Relaxed structures: LiYI4

In LiYI4, a fraction x of the I atoms was replaced by Br. Every composition used one cell of 12 atoms with 8 of these sites, and the atoms and the lattice relaxed.

Li2Y2I5Br3 (Cm), relaxed in rev-vdW-DF2 (VASP):
{"group": "Cm", "cell": {"a": 14.25, "b": 8.392, "c": 8.422, "beta": 125.82}, "sites": [["Br", "2a", 0.2493, 0.5, 0.2685], ["Br", "2a", 0.2496, 0, 0.2638], ["Br", "2a", 0.2518, 0, 0.7266], ["I", "2a", 0.2445, 0.5, 0.7484], ["I", "4b", 0.0081, 0.2481, 0.7627], ["I", "4b", 0.4931, 0.2496, 0.2382], ["Li", "2a", 0.0027, 0, 0.0035], ["Li", "2a", 0.4983, 0, 0.9976], ["Y", "4b", 0.2507, 0.2476, 0.4949]]}

Li2Y2I5Br3 (Cm), relaxed in r2SCAN+D3(BJ) (VASP):
{"group": "Cm", "cell": {"a": 14.309, "b": 8.409, "c": 8.473, "beta": 126.08}, "sites": [["Br", "2a", 0.2482, 0, 0.2651], ["Br", "2a", 0.2483, 0.5, 0.2699], ["Br", "2a", 0.2529, 0, 0.7251], ["I", "2a", 0.2448, 0.5, 0.7469], ["I", "4b", 0.0076, 0.248, 0.7638], ["I", "4b", 0.4933, 0.2494, 0.236], ["Li", "2a", 0.0029, 0, 0.0051], ["Li", "2a", 0.5, 0, 0.9984], ["Y", "4b", 0.2506, 0.2475, 0.4951]]}

LiYI2Br2 (P2/m), relaxed in HSE06+D3 (VASP):
{"group": "P2/m", "cell": {"a": 7.151, "b": 4.186, "c": 7.167, "beta": 104.76}, "sites": [["Br", "2m", 0.2824, 0, 0.7803], ["I", "2n", 0.2249, 0.5, 0.2485], ["Li", "1a", 0, 0, 0], ["Y", "1e", 0.5, 0.5, 0]]}

LiYI2Br2 (P2/m), relaxed in rev-vdW-DF2 (VASP):
{"group": "P2/m", "cell": {"a": 6.906, "b": 4.179, "c": 7.056, "beta": 103.62}, "sites": [["Br", "2m", 0.2276, 0, 0.718], ["I", "2n", 0.2615, 0.5, 0.2201], ["Li", "1a", 0, 0, 0], ["Y", "1f", 0, 0.5, 0.5]]}

LiYI2Br2 (P2/m), relaxed in r2SCAN+D3(BJ) (VASP):
{"group": "P2/m", "cell": {"a": 6.934, "b": 4.184, "c": 7.064, "beta": 103.78}, "sites": [["Br", "2m", 0.2248, 0, 0.7186], ["I", "2n", 0.2593, 0.5, 0.2203], ["Li", "1a", 0, 0, 0], ["Y", "1f", 0, 0.5, 0.5]]}

Li2Y2IBr7 (Cm), relaxed in rev-vdW-DF2 (VASP):
{"group": "Cm", "cell": {"a": 13.624, "b": 8.16, "c": 7.953, "beta": 124.67}, "sites": [["Br", "2a", 0.2458, 0, 0.7608], ["Br", "2a", 0.2497, 0.5, 0.7614], ["Br", "2a", 0.2553, 0.5, 0.2381], ["Br", "4b", 0.0026, 0.2513, 0.2559], ["Br", "4b", 0.4982, 0.2494, 0.7443], ["I", "2a", 0.2404, 0, 0.2438], ["Li", "4b", 0.2514, 0.2551, 0.9956], ["Y", "2a", 0.0003, 0, 0.5006], ["Y", "2a", 0.0042, 0.5, 0.5038]]}

Li2Y2IBr7 (Cm), relaxed in r2SCAN+D3(BJ) (VASP):
{"group": "Cm", "cell": {"a": 13.642, "b": 8.165, "c": 7.963, "beta": 124.85}, "sites": [["Br", "2a", 0.2455, 0, 0.762], ["Br", "2a", 0.2492, 0.5, 0.7628], ["Br", "2a", 0.2557, 0.5, 0.2362], ["Br", "4b", 0.0013, 0.2516, 0.2556], ["Br", "4b", 0.4995, 0.2496, 0.7441], ["I", "2a", 0.2403, 0, 0.2432], ["Li", "4b", 0.2517, 0.2546, 0.9961], ["Y", "2a", 0.0004, 0, 0.5001], ["Y", "2a", 0.0042, 0.5, 0.504]]}

LiYBr4 (P2/m), relaxed in rev-vdW-DF2 (VASP):
{"group": "P2/m", "cell": {"a": 6.658, "b": 4.057, "c": 6.854, "beta": 108.91}, "sites": [["Br", "2m", 0.2563, 0, 0.7443], ["Br", "2n", 0.2357, 0.5, 0.2368], ["Li", "1a", 0, 0, 0], ["Y", "1f", 0, 0.5, 0.5]]}

LiYBr4 (P2/m), relaxed in r2SCAN+D3(BJ) (VASP):
{"group": "P2/m", "cell": {"a": 6.663, "b": 4.056, "c": 6.838, "beta": 109.06}, "sites": [["Br", "2m", 0.2543, 0, 0.7458], ["Br", "2n", 0.2344, 0.5, 0.2366], ["Li", "1a", 0, 0, 0], ["Y", "1f", 0, 0.5, 0.5]]}
